Computed properties of CdAlInSe4 (I-4)

CdAlInSe4 was built from CdAl2Se4 (I-4) by replacing 50% of the Al by In in an ordered pattern.

The geometry is from PBEsol (VASP, 450 eV cutoff) under symmetry constraints. Single-point runs followed with the hybrid HSE06 (VASP). Values from the machine-learned potential PET-OMAD-S follow a separate relaxation.

Computing times, on virtual CPUs of a shared Intel Xeon server
Method | k-points | One run
PBEsol (VASP) | 6×6×6 | 2.6 min on 1 CPU
rSCAN (VASP) | 6×6×6 | 5.8 min on 1 CPU
HSE06 (VASP) | 4×4×4 | 7.1 min on 12 CPUs
PET-OMAD-S | n/a | under 1 s on 1 CPU
One run is the wall time to compute the 7-atom cell from scratch, at fixed geometry with those k-points, plus any analysis of its bands, orbitals and charges, which differs between methods.

The thermal expansion is from quasi-harmonic theory to first order, for the perfect crystal. Against 85 measured crystals, PBEsol's mean coefficient was typically 8% off in insulators and 12% in metals, mostly too low, and one time in ten a quarter off or more. The phonons were computed in supercells, with k-meshes of their own. The learned potential's expansion is only a rough guide: typically 10% off PBEsol's, and at times a third or more.

Property | PBEsol | HSE06 | PET-OMAD-S
Band gap (eV) | 1.40 | 2.40 | n/a
Formation energy (eV/atom) | −0.655 | n/a | −0.653
Volume per atom (Å³) | 26.49 | n/a | 26.47
Mean linear thermal expansion coefficient at 300 K (10⁻⁶/K) | 9.02 | n/a | 9.51

In PBEsol the gap is direct; the valence edge is mainly Se p.

At 0 K, PBEsol finds no imaginary vibration at the zone centre.

{"space_group": "I-4 (No. 82)", "abc_angstrom": [5.718, 5.718, 11.344], "angles": [90, 90, 90], "sites": [["In", "2d", 0.5, 0, 0.25], ["Al", "2b", 0, 0, 0.5], ["Se", "8g", 0.2055, 0.258, 0.3679], ["Cd", "2a", 0, 0, 0]]}